Relaxed structures: CoGa3

Films of CoGa3 with (100) faces were cut to different thicknesses. Each has the bulk's composition, and bare surfaces. The in-plane lattice was held at the bulk's, and all atoms relaxed.

The (100) surface of CoGa3 (P42/mnm), 6.2 Å film, relaxed in PBEsol (GPAW):
16
Lattice="6.1911 0 0 0 6.3794 0 0 0 17.9992" pbc="T T F"
Ga 0.592 1.895 6.72
Ga 0.592 4.485 6.72
Co 5.27 0 6.84
Ga 3.03 0 7.062
Ga 3.814 3.19 7.118
Co 1.054 0 8.263
Ga 5.206 1.353 8.814
Ga 5.206 5.027 8.814
Ga 2.111 1.837 9.185
Ga 2.111 4.542 9.185
Co 4.149 3.19 9.736
Ga 0.719 0 10.881
Ga 6.125 3.19 10.938
Co 2.175 3.19 11.159
Ga 3.688 1.295 11.279
Ga 3.688 5.084 11.279

The (100) surface of CoGa3 (P42/mnm), 9.3 Å film, relaxed in PBEsol (GPAW):
24
Lattice="6.1911 0 0 0 6.3794 0 0 0 21.0955" pbc="T T F"
Ga 0.877 1.739 6.615
Ga 0.877 4.641 6.615
Co 5.331 0 6.683
Ga 3.027 0 7.139
Ga 3.106 3.19 7.267
Ga 5.12 1.511 8.428
Ga 5.12 4.869 8.428
Co 0.972 0 8.457
Ga 2.155 1.684 9.512
Ga 2.155 4.696 9.512
Co 4.043 3.19 9.62
Ga 0 0 10.548
Ga 0 3.19 10.548
Co 2.148 3.19 11.476
Ga 4.036 1.684 11.583
Ga 4.036 4.696 11.583
Co 5.219 0 12.639
Ga 1.071 1.511 12.668
Ga 1.071 4.869 12.668
Ga 3.085 3.19 13.829
Ga 3.164 0 13.956
Co 0.86 0 14.413
Ga 5.314 1.739 14.481
Ga 5.314 4.641 14.481

The (100) surface of CoGa3 (P42/mnm), 12.4 Å film, relaxed in PBEsol (GPAW):
32
Lattice="6.1911 0 0 0 6.3794 0 0 0 24.1919" pbc="T T F"
Ga 0.924 1.649 6.518
Ga 0.924 4.731 6.518
Co 5.344 0 6.653
Ga 3.047 0 7.14
Ga 3.02 3.19 7.279
Ga 5.163 1.513 8.399
Ga 5.163 4.866 8.399
Co 0.972 0 8.473
Ga 2.178 1.662 9.518
Ga 2.178 4.717 9.518
Co 4.059 3.19 9.585
Ga 0.03 3.19 10.5
Ga 0.036 0 10.561
Ga 4.072 1.654 11.493
Co 2.158 3.19 11.497
Ga 4.072 4.725 11.493
Co 5.254 0 12.695
Ga 0.976 1.535 12.699
Ga 0.976 4.844 12.699
Ga 3.132 3.19 13.63
Ga 3.125 0 13.692
Co 0.964 0 14.606
Ga 5.273 1.528 14.674
Ga 5.273 4.852 14.674
Co 4.067 3.19 15.719
Ga 2.068 1.676 15.793
Ga 2.068 4.703 15.793
Ga 6.116 0 16.912
Ga 6.142 3.19 17.051
Co 2.248 3.19 17.539
Ga 4.019 1.541 17.674
Ga 4.019 4.838 17.674

The (100) surface of CoGa3 (P42/mnm), 15.5 Å film, relaxed in PBEsol (GPAW):
40
Lattice="6.1911 0 0 0 6.3794 0 0 0 27.2882" pbc="T T F"
Ga 0.967 1.651 6.519
Ga 0.967 4.728 6.519
Co 5.387 0 6.647
Ga 3.087 0 7.141
Ga 3.077 3.19 7.267
Ga 5.205 1.503 8.4
Ga 5.205 4.877 8.4
Co 1.01 0 8.48
Ga 2.226 1.664 9.505
Ga 2.226 4.716 9.505
Co 4.108 3.19 9.579
Ga 0.086 3.19 10.449
Ga 0.103 0 10.586
Ga 4.111 1.676 11.493
Co 2.199 3.19 11.479
Ga 4.111 4.703 11.493
Co 5.244 0 12.688
Ga 0.941 1.604 12.713
Ga 0.941 4.775 12.713
Ga 3.096 0 13.644
Ga 3.096 3.19 13.644
Co 0.947 0 14.6
Ga 5.25 1.604 14.575
Ga 5.25 4.775 14.575
Ga 2.08 1.676 15.795
Co 3.992 3.19 15.81
Ga 2.08 4.703 15.795
Ga 6.088 0 16.702
Ga 6.105 3.19 16.839
Co 2.083 3.19 17.709
Ga 3.965 1.664 17.784
Ga 3.965 4.716 17.784
Co 5.181 0 18.808
Ga 0.986 1.503 18.888
Ga 0.986 4.877 18.888
Ga 3.114 3.19 20.022
Ga 3.104 0 20.147
Co 0.804 0 20.641
Ga 5.225 1.651 20.769
Ga 5.225 4.728 20.769
